Relaxed structures: GaAlN2

Biaxial strain was applied to GaAlN2 in the (001) plane. Positive strain is tensile. The atoms and the rest of the lattice relaxed, so that the only stress is the imposed one.

GaAlN2 (P4/nmm), relaxed in revTPSS (VASP):
{"group": "P4/nmm", "origin": 2, "cell": {"a": 2.93, "c": 8.313}, "sites": [["Al", "2c", 0.25, 0.25, 0.3781], ["Ga", "2c", 0.25, 0.25, 0.8722], ["N", "2c", 0.25, 0.25, 0.1311], ["N", "2c", 0.25, 0.25, 0.6197]]}

GaAlN2 (P4/nmm), -0.8% biaxial strain in the (001) plane, relaxed in r2SCAN (VASP):
{"group": "P4/nmm", "origin": 2, "cell": {"a": 2.897, "c": 8.347}, "sites": [["Al", "2c", 0.25, 0.25, 0.3789], ["Ga", "2c", 0.25, 0.25, 0.8711], ["N", "2c", 0.25, 0.25, 0.1316], ["N", "2c", 0.25, 0.25, 0.6192]]}

GaAlN2 (P4/nmm), -0.8% biaxial strain in the (001) plane, relaxed in PBEsol (Quantum ESPRESSO):
{"group": "P4/nmm", "origin": 2, "cell": {"a": 2.901, "c": 8.361}, "sites": [["Al", "2c", 0.25, 0.25, 0.3785], ["Ga", "2c", 0.25, 0.25, 0.8715], ["N", "2c", 0.25, 0.25, 0.1311], ["N", "2c", 0.25, 0.25, 0.6197]]}

GaAlN2 (P4/nmm), -0.8% biaxial strain in the (001) plane, relaxed in revTPSS (VASP):
{"group": "P4/nmm", "origin": 2, "cell": {"a": 2.907, "c": 8.373}, "sites": [["Al", "2c", 0.25, 0.25, 0.3783], ["Ga", "2c", 0.25, 0.25, 0.8719], ["N", "2c", 0.25, 0.25, 0.1314], ["N", "2c", 0.25, 0.25, 0.6195]]}

GaAlN2 (P4/nmm), -0.8% biaxial strain in the (001) plane, relaxed in LDA (SIESTA):
{"group": "P4/nmm", "origin": 2, "cell": {"a": 2.885, "c": 8.303}, "sites": [["Al", "2c", 0.25, 0.25, 0.3785], ["Ga", "2c", 0.25, 0.25, 0.8714], ["N", "2c", 0.25, 0.25, 0.1314], ["N", "2c", 0.25, 0.25, 0.6195]]}

GaAlN2 (P4/nmm), +0.8% biaxial strain in the (001) plane, relaxed in r2SCAN (VASP):
{"group": "P4/nmm", "origin": 2, "cell": {"a": 2.944, "c": 8.231}, "sites": [["Al", "2c", 0.25, 0.25, 0.3785], ["Ga", "2c", 0.25, 0.25, 0.8715], ["N", "2c", 0.25, 0.25, 0.1312], ["N", "2c", 0.25, 0.25, 0.6195]]}

GaAlN2 (P4/nmm), +0.8% biaxial strain in the (001) plane, relaxed in PBEsol (Quantum ESPRESSO):
{"group": "P4/nmm", "origin": 2, "cell": {"a": 2.948, "c": 8.243}, "sites": [["Al", "2c", 0.25, 0.25, 0.378], ["Ga", "2c", 0.25, 0.25, 0.8721], ["N", "2c", 0.25, 0.25, 0.1306], ["N", "2c", 0.25, 0.25, 0.62]]}

GaAlN2 (P4/nmm), +0.8% biaxial strain in the (001) plane, relaxed in revTPSS (VASP):
{"group": "P4/nmm", "origin": 2, "cell": {"a": 2.954, "c": 8.257}, "sites": [["Al", "2c", 0.25, 0.25, 0.3778], ["Ga", "2c", 0.25, 0.25, 0.8725], ["N", "2c", 0.25, 0.25, 0.1309], ["N", "2c", 0.25, 0.25, 0.6199]]}

GaAlN2 (P4/nmm), +0.8% biaxial strain in the (001) plane, relaxed in LDA (SIESTA):
{"group": "P4/nmm", "origin": 2, "cell": {"a": 2.932, "c": 8.197}, "sites": [["Al", "2c", 0.25, 0.25, 0.3781], ["Ga", "2c", 0.25, 0.25, 0.872], ["N", "2c", 0.25, 0.25, 0.1309], ["N", "2c", 0.25, 0.25, 0.6198]]}

GaAlN2 (P4/nmm), +1.6% biaxial strain in the (001) plane, relaxed in r2SCAN (VASP):
{"group": "P4/nmm", "origin": 2, "cell": {"a": 2.968, "c": 8.174}, "sites": [["Al", "2c", 0.25, 0.25, 0.3781], ["Ga", "2c", 0.25, 0.25, 0.8719], ["N", "2c", 0.25, 0.25, 0.1309], ["N", "2c", 0.25, 0.25, 0.6197]]}

GaAlN2 (P4/nmm), +1.6% biaxial strain in the (001) plane, relaxed in PBEsol (Quantum ESPRESSO):
{"group": "P4/nmm", "origin": 2, "cell": {"a": 2.971, "c": 8.188}, "sites": [["Al", "2c", 0.25, 0.25, 0.3778], ["Ga", "2c", 0.25, 0.25, 0.8724], ["N", "2c", 0.25, 0.25, 0.1304], ["N", "2c", 0.25, 0.25, 0.6201]]}

GaAlN2 (P4/nmm), +1.6% biaxial strain in the (001) plane, relaxed in revTPSS (VASP):
{"group": "P4/nmm", "origin": 2, "cell": {"a": 2.977, "c": 8.202}, "sites": [["Al", "2c", 0.25, 0.25, 0.3776], ["Ga", "2c", 0.25, 0.25, 0.8728], ["N", "2c", 0.25, 0.25, 0.1307], ["N", "2c", 0.25, 0.25, 0.62]]}

GaAlN2 (P4/nmm), +1.6% biaxial strain in the (001) plane, relaxed in LDA (SIESTA):
{"group": "P4/nmm", "origin": 2, "cell": {"a": 2.955, "c": 8.146}, "sites": [["Al", "2c", 0.25, 0.25, 0.3778], ["Ga", "2c", 0.25, 0.25, 0.8722], ["N", "2c", 0.25, 0.25, 0.1307], ["N", "2c", 0.25, 0.25, 0.6199]]}

GaAlN2 (P4/nmm), +1.6% biaxial strain in the (001) plane, other dimensions held, relaxed in r2SCAN (VASP):
{"group": "P4/nmm", "origin": 2, "cell": {"a": 2.968, "c": 8.288}, "sites": [["Al", "2c", 0.25, 0.25, 0.3787], ["Ga", "2c", 0.25, 0.25, 0.8712], ["N", "2c", 0.25, 0.25, 0.1314], ["N", "2c", 0.25, 0.25, 0.6193]]}

GaAlN2 (P4/nmm), +1.6% biaxial strain in the (001) plane, other dimensions held, relaxed in PBEsol (Quantum ESPRESSO):
{"group": "P4/nmm", "origin": 2, "cell": {"a": 2.971, "c": 8.3}, "sites": [["Al", "2c", 0.25, 0.25, 0.3781], ["Ga", "2c", 0.25, 0.25, 0.872], ["N", "2c", 0.25, 0.25, 0.1308], ["N", "2c", 0.25, 0.25, 0.6199]]}

GaAlN2 (P4/nmm), +1.6% biaxial strain in the (001) plane, other dimensions held, relaxed in revTPSS (VASP):
{"group": "P4/nmm", "origin": 2, "cell": {"a": 2.977, "c": 8.314}, "sites": [["Al", "2c", 0.25, 0.25, 0.3779], ["Ga", "2c", 0.25, 0.25, 0.8723], ["N", "2c", 0.25, 0.25, 0.1311], ["N", "2c", 0.25, 0.25, 0.6197]]}

GaAlN2 (P4/nmm), +1.6% biaxial strain in the (001) plane, other dimensions held, relaxed in LDA (SIESTA):
{"group": "P4/nmm", "origin": 2, "cell": {"a": 2.955, "c": 8.249}, "sites": [["Al", "2c", 0.25, 0.25, 0.3781], ["Ga", "2c", 0.25, 0.25, 0.8719], ["N", "2c", 0.25, 0.25, 0.131], ["N", "2c", 0.25, 0.25, 0.6197]]}
